Relaxed structures: Hf3Co2NiSi3

One point defect at a time was put into Hf3Co2NiSi3: Hf vacancy (next to 3 Co, 1 Ni and 6 Si); Si interstitial. The perfect cell has 36 atoms. Its lattice was held, and the atoms relaxed.

A neutral Hf vacancy (next to 3 Co, 1 Ni and 6 Si) in Hf3Co2NiSi3 (P3m1), 36-atom cell, spin-polarized, relaxed in r2SCAN:
{"group": "P3m1", "cell": {"a": 7.873, "c": 10.818}, "sites": [["Co", "1b", "1/3", "2/3", 0.3319], ["Co", "1c", "2/3", "1/3", 0.6176], ["Co", "3d", 0.1664, 0.3328, 0.685], ["Co", "3d", 0.2162, 0.1081, 0.2977], ["Hf", "1a", 0, 0, 0.7836], ["Hf", "1b", "1/3", "2/3", 0.5721], ["Hf", "3d", 0.3055, 0.1527, 0.5463], ["Hf", "3d", 0.5161, 0.0322, 0.257], ["Hf", "3d", 0.5204, 0.0409, 0.7681], ["Ni", "1a", 0, 0, 0.02], ["Ni", "3d", 0.0085, 0.5042, 0.015], ["Si", "1b", "1/3", "2/3", 0.11], ["Si", "1c", "2/3", "1/3", 0.4169], ["Si", "1c", "2/3", "1/3", 0.9687], ["Si", "3d", 0.1748, 0.3496, 0.3909], ["Si", "3d", 0.1761, 0.3522, 0.9298], ["Si", "3d", 0.3251, 0.1625, 0.0866]]}

A neutral Hf vacancy (next to 3 Co, 1 Ni and 6 Si) in Hf3Co2NiSi3 (P3m1), 36-atom cell, spin-polarized, relaxed in PBEsol:
{"group": "P3m1", "cell": {"a": 7.855, "c": 10.726}, "sites": [["Co", "1b", "1/3", "2/3", 0.3326], ["Co", "1c", "2/3", "1/3", 0.617], ["Co", "3d", 0.1665, 0.333, 0.6852], ["Co", "3d", 0.2102, 0.1051, 0.2983], ["Hf", "1a", 0, 0, 0.7843], ["Hf", "1b", "1/3", "2/3", 0.5736], ["Hf", "3d", 0.3031, 0.1515, 0.5447], ["Hf", "3d", 0.5177, 0.0355, 0.2566], ["Hf", "3d", 0.5216, 0.0431, 0.7689], ["Ni", "1a", 0, 0, 0.0215], ["Ni", "3d", 0.0095, 0.5047, 0.0166], ["Si", "1b", "1/3", "2/3", 0.1113], ["Si", "1c", "2/3", "1/3", 0.4163], ["Si", "1c", "2/3", "1/3", 0.9695], ["Si", "3d", 0.1748, 0.3495, 0.3885], ["Si", "3d", 0.177, 0.3541, 0.9278], ["Si", "3d", 0.3216, 0.1608, 0.0882]]}

A neutral Si interstitial in Hf3Co2NiSi3 (P3m1), 36-atom cell, relaxed in r2SCAN:
37
Lattice="7.873 0 0 -3.9365 6.8182 0 0 0 10.8176" pbc="T T T"
Ni 3.932 0.003 0.047
Ni 7.857 0.025 0.044
Ni 1.938 3.411 0.044
Ni 5.818 3.459 0.044
Si 5.847 1.197 0.888
Si -0.081 4.565 0.888
Si 3.904 4.564 0.908
Si 1.951 1.147 0.998
Hf 7.78 0.027 2.633
Hf 5.854 3.438 2.636
Hf 1.899 3.476 2.633
Hf 0.002 6.817 2.646
Co 1.926 1.161 3.489
Co 5.846 1.18 3.468
Co -0.067 4.574 3.468
Co 3.892 4.571 3.538
Si 3.846 2.334 4.116
Si -2.067 5.73 4.116
Si -0.05 2.301 4.243
Si 1.964 5.685 4.347
Hf 5.578 1.189 5.895
Hf -0.209 4.802 5.895
Hf 2.088 1.067 5.988
Hf 4.001 4.508 6.07
Si -0.082 2.32 6.65
Co 1.953 5.691 6.881
Co 3.822 2.29 7.518
Co -2.04 5.772 7.518
Hf 7.655 0.177 8.222
Hf 1.706 3.509 8.222
Hf -1.897 3.368 8.278
Hf 0.177 6.716 8.299
Co 1.987 1.125 9.486
Si 3.92 2.358 9.913
Si -2.051 5.653 9.913
Si -0.061 2.308 10.145
Si 2.004 5.661 10.221

A neutral Si interstitial in Hf3Co2NiSi3 (P3m1), 36-atom cell, relaxed in PBEsol:
37
Lattice="7.8549 0 0 -3.9274 6.8025 0 0 0 10.7256" pbc="T T T"
Ni -0.014 0.028 0.04
Ni 3.915 0.007 0.046
Ni 1.933 3.4 0.04
Ni 5.811 3.448 0.044
Si 5.832 1.197 0.884
Si -0.084 4.555 0.884
Si 3.901 4.55 0.913
Si 1.946 1.144 0.996
Hf 7.76 0.027 2.601
Hf 5.843 3.429 2.615
Hf 1.893 3.47 2.601
Hf 0.003 6.801 2.621
Co 1.919 1.16 3.45
Co 5.836 1.177 3.433
Co -0.065 4.562 3.433
Co 3.882 4.561 3.492
Si 3.831 2.329 4.093
Si -2.065 5.721 4.093
Si -0.044 2.293 4.218
Si 1.961 5.67 4.322
Hf 5.568 1.202 5.854
Hf -0.221 4.78 5.854
Hf 2.088 1.062 5.954
Hf 4.014 4.485 6.023
Si -0.068 2.307 6.628
Co 1.944 5.68 6.785
Co 3.811 2.292 7.455
Co -2.043 5.757 7.455
Hf 7.614 0.14 8.141
Hf 1.722 3.54 8.141
Hf -1.891 3.36 8.209
Hf 0.174 6.702 8.225
Co 1.977 1.126 9.392
Si 3.908 2.357 9.834
Si -2.051 5.641 9.834
Si -0.057 2.301 10.032
Si 1.993 5.652 10.145
